Relaxed structures: La2GaAlO6

One point defect at a time was put into La2GaAlO6: Ga vacancy; Al-on-Ga antisite. The perfect cell has 40 atoms. Its lattice was held, and the atoms relaxed.

A neutral Ga vacancy in La2GaAlO6 (C2/m), 40-atom cell, spin-polarized, relaxed in LDA (Quantum ESPRESSO):
{"group": "C2/m", "cell": {"a": 10.817, "b": 10.717, "c": 9.293, "beta": 125.52}, "sites": [["Al", "4f", 0.25, 0.25, 0.5], ["Al", "4i", 0.2424, 0.5, 0.9866], ["Ga", "2d", 0, 0.5, 0.5], ["Ga", "4g", 0, 0.2499, 0], ["La", "4i", 0.1212, 0, 0.2568], ["La", "4i", 0.1396, 0.5, 0.2594], ["La", "8j", 0.1227, 0.2382, 0.7409], ["O", "4i", 0.0882, 0.5, 0.7499], ["O", "4i", 0.1073, 0, 0.7713], ["O", "8j", 0.0953, 0.2486, 0.2533], ["O", "8j", 0.1435, 0.3769, 0.0334], ["O", "8j", 0.1438, 0.3725, 0.5341], ["O", "8j", 0.146, 0.1303, 0.5283], ["O", "8j", 0.1472, 0.1234, 0.0401]]}

A neutral Al-on-Ga antisite in La2GaAlO6 (C2/m), 40-atom cell, relaxed in LDA (Quantum ESPRESSO):
{"group": "C2/m", "cell": {"a": 10.817, "b": 10.717, "c": 9.293, "beta": 125.52}, "sites": [["Al", "2c", 0, 0, 0.5], ["Al", "4f", 0.25, 0.25, 0.5], ["Al", "4i", 0.2492, 0, 0.9981], ["Ga", "2d", 0, 0.5, 0.5], ["Ga", "4g", 0, 0.2504, 0], ["La", "4i", 0.1249, 0, 0.2499], ["La", "4i", 0.1285, 0.5, 0.2518], ["La", "8j", 0.1262, 0.2496, 0.7494], ["O", "4i", 0.0974, 0, 0.7485], ["O", "4i", 0.0975, 0.5, 0.7549], ["O", "8j", 0.0989, 0.2511, 0.2552], ["O", "8j", 0.1383, 0.1247, 0.5274], ["O", "8j", 0.1417, 0.1227, 0.0288], ["O", "8j", 0.1438, 0.3728, 0.5318], ["O", "8j", 0.1439, 0.377, 0.0325]]}
